Relaxed structures: YPt3

In YPt3, every Pt atom was replaced by Al, Ni, Pd or Pb. Each began in the structure of YPt3, and the atoms and the lattice relaxed within its symmetry.

YPt3 (Pm-3m), relaxed in AM05 (VASP):
{"group": "Pm-3m", "cell": {"a": 4.054}, "sites": [["Pt", "3c", 0, 0.5, 0.5], ["Y", "1a", 0, 0, 0]]}

YAl3 (Pm-3m), relaxed in AM05 (VASP):
{"group": "Pm-3m", "cell": {"a": 4.215}, "sites": [["Al", "3c", 0, 0.5, 0.5], ["Y", "1a", 0, 0, 0]]}

YAl3 (Pm-3m), relaxed in r2SCAN+rVV10 (VASP):
{"group": "Pm-3m", "cell": {"a": 4.234}, "sites": [["Al", "3c", 0, 0.5, 0.5], ["Y", "1a", 0, 0, 0]]}

YNi3 (Pm-3m), spin-polarized, relaxed in AM05 (VASP):
{"group": "Pm-3m", "cell": {"a": 3.793}, "sites": [["Ni", "3c", 0, 0.5, 0.5], ["Y", "1a", 0, 0, 0]]}

YNi3 (Pm-3m), spin-polarized, relaxed in r2SCAN+rVV10 (VASP):
{"group": "Pm-3m", "cell": {"a": 3.812}, "sites": [["Ni", "3c", 0, 0.5, 0.5], ["Y", "1a", 0, 0, 0]]}

YPd3 (Pm-3m), relaxed in AM05 (VASP):
{"group": "Pm-3m", "cell": {"a": 4.056}, "sites": [["Pd", "3c", 0, 0.5, 0.5], ["Y", "1a", 0, 0, 0]]}

YPd3 (Pm-3m), relaxed in r2SCAN+rVV10 (VASP):
{"group": "Pm-3m", "cell": {"a": 4.085}, "sites": [["Pd", "3c", 0, 0.5, 0.5], ["Y", "1a", 0, 0, 0]]}

YPb3 (Pm-3m), relaxed in AM05 (VASP):
{"group": "Pm-3m", "cell": {"a": 4.812}, "sites": [["Pb", "3c", 0, 0.5, 0.5], ["Y", "1a", 0, 0, 0]]}

YPb3 (Pm-3m), relaxed in r2SCAN+rVV10 (VASP):
{"group": "Pm-3m", "cell": {"a": 4.839}, "sites": [["Pb", "3c", 0, 0.5, 0.5], ["Y", "1a", 0, 0, 0]]}

YAl3 (Pm-3m), held on the lattice of YPt3, relaxed in AM05 (VASP):
{"group": "Pm-3m", "cell": {"a": 4.054}, "sites": [["Al", "3c", 0, 0.5, 0.5], ["Y", "1a", 0, 0, 0]]}

YAl3 (Pm-3m), held on the lattice of YPt3, relaxed in r2SCAN+rVV10 (VASP):
{"group": "Pm-3m", "cell": {"a": 4.087}, "sites": [["Al", "3c", 0, 0.5, 0.5], ["Y", "1a", 0, 0, 0]]}
